Relaxed structures: Sr2TiNbO6

One point defect at a time was put into Sr2TiNbO6: O vacancy (6-fold site); Sr vacancy. The perfect cell has 30 atoms. Its lattice was held, and the atoms relaxed.

A neutral O vacancy (6-fold site) in Sr2TiNbO6 (I4/m), 30-atom cell, relaxed in PBE (VASP):
29
Lattice="-5.6464 0 0 0 -5.6464 0 2.8232 -2.8232 12.0396" pbc="T T T"
O -1.55 -4.359 0
O -4.359 -4.096 0
Ti -2.823 -2.823 0.02
O -1.287 -1.55 0
O -4.096 -1.287 0
Sr -2.823 -5.646 2.001
O 0 -5.646 2.018
O -2.823 -2.823 2.016
Sr 0 -2.823 2.001
Ti 0 -5.646 3.96
O -4.152 -4.349 4.046
O -1.298 -4.152 4.046
Nb -2.823 -2.823 4.028
O -4.349 -1.495 4.046
O -1.495 -1.298 4.046
Sr -2.823 -5.646 6.019
O -2.823 -2.823 6.026
Sr 0 -2.823 6.019
O -1.302 -7.166 7.994
O 1.519 -6.948 7.994
O -1.519 -4.345 7.994
O 1.302 -4.127 7.994
Ti -2.823 -2.823 8.018
Nb 0 -5.646 8.06
Sr -2.823 -5.646 10.044
O 0 -5.646 10.046
O -2.823 -2.823 10.004
Sr 0 -2.823 10.044
Nb -2.823 -2.823 12.018

A neutral Sr vacancy in Sr2TiNbO6 (I4/m), 30-atom cell, relaxed in PBE (VASP):
{"group": "I-4", "cell": {"a": 5.646, "c": 24.079}, "sites": [["Nb", "2a", 0, 0, 0], ["Nb", "4e", 0, 0, 0.3304], ["O", "4e", 0, 0, 0.0828], ["O", "4e", 0, 0, 0.2497], ["O", "4e", 0, 0, 0.4179], ["O", "8g", 0.2188, 0.7195, 0.4995], ["O", "8g", 0.2396, 0.7413, 0.8358], ["O", "8g", 0.2473, 0.2511, 0.8361], ["Sr", "2d", 0, 0.5, 0.75], ["Sr", "4f", 0, 0.5, 0.0885], ["Sr", "4f", 0, 0.5, 0.5855], ["Ti", "2b", 0, 0, 0.5], ["Ti", "4e", 0, 0, 0.1688]]}
